Computed properties of VPdGa (P63/mmc)

VPdGa was derived from VNiGa (P63/mmc) by replacing Ni by Pd.

Our DFT code relaxed the cell in r2SCAN, with our DFT code's soft PAW datasets, plane waves to 500 eV, Gaussian smearing of 0.1 eV. A copy was also relaxed with the hybrid HSE06 (our DFT code), PBEsol (our DFT code) and the machine-learned potential PET-OMat-S.

Computing times, on virtual CPUs of a shared AMD EPYC server
Method | k-points | One run
r2SCAN (our DFT code) | 10×10×7 | 22 s on 1 CPU
PBEsol (our DFT code) | 10×10×7 | 15 s on 1 CPU
rMS-RPBEl (VASP) | 10×10×7 | not given
r2SCAN+rVV10 (our DFT code) | 10×10×7 | 19 s on 1 CPU
HSE06 (our DFT code) | 8×8×6 | 36 s on 4 CPUs
PET-OMat-S | n/a | under 1 s on 1 CPU
One run is the wall time to compute the 6-atom cell from scratch, at fixed geometry with those k-points, plus any analysis of its bands, orbitals and charges, which differs between methods.

r2SCAN: This metal's shear constants change too much with the k-mesh or smearing to give. The properties listed below are for a state without spin. A further run found that under PBEsol a magnetic state lies lower, so the missing moment comes from the set-up and isn't that functional's prediction. Bulk VPdGa was computed without spin, since parallel spins gain little or nothing in it. At its relaxed geometry under PBEsol, an antiparallel start keeps its moments and ends about 45 meV per magnetic atom lower, so the moment, gap and stability given are not the ground state's. HSE06 tends to make a metal's bands too wide and its moments too large, so a GGA is often nearer to measurement. The density of states is a broadened average over interpolated bands, and can be 20% or more from the value at the Fermi level itself.

{"space_group": "P63/mmc (No. 194)", "abc_angstrom": [4.343, 4.343, 5.199], "angles": [90, 90, 120], "sites": [["V", "2a", 0, 0, 0], ["Pd", "2c", 0.3333, 0.6667, 0.25], ["Ga", "2d", 0.6667, 0.3333, 0.25]]}

Property | Method and value
Formation energy (eV/atom) | r2SCAN gives −0.331, HSE06 gives −0.390, PBEsol gives −0.355, PET-OMat-S gives −0.346
Volume per atom (Å³) | r2SCAN gives 14.15, HSE06 gives 14.06, PBEsol gives 13.91, PET-OMat-S gives 14.69
Bulk modulus (GPa) | r2SCAN gives 179, PBEsol gives 183, PET-OMat-S gives 137
Density of states at E_F (states/eV per atom) | r2SCAN gives 1.00, HSE06 gives 0.58, PBEsol gives 1.03
Highest phonon at Γ (cm⁻¹) | HSE06 gives 239, PBEsol gives 243, PET-OMat-S gives 226

It has no band gap in r2SCAN, and the states at the Fermi level are mainly V d. It has none in HSE06 either.

At 0 K, PBEsol finds it unstable, with imaginary vibration at the zone centre (down to 80i cm⁻¹).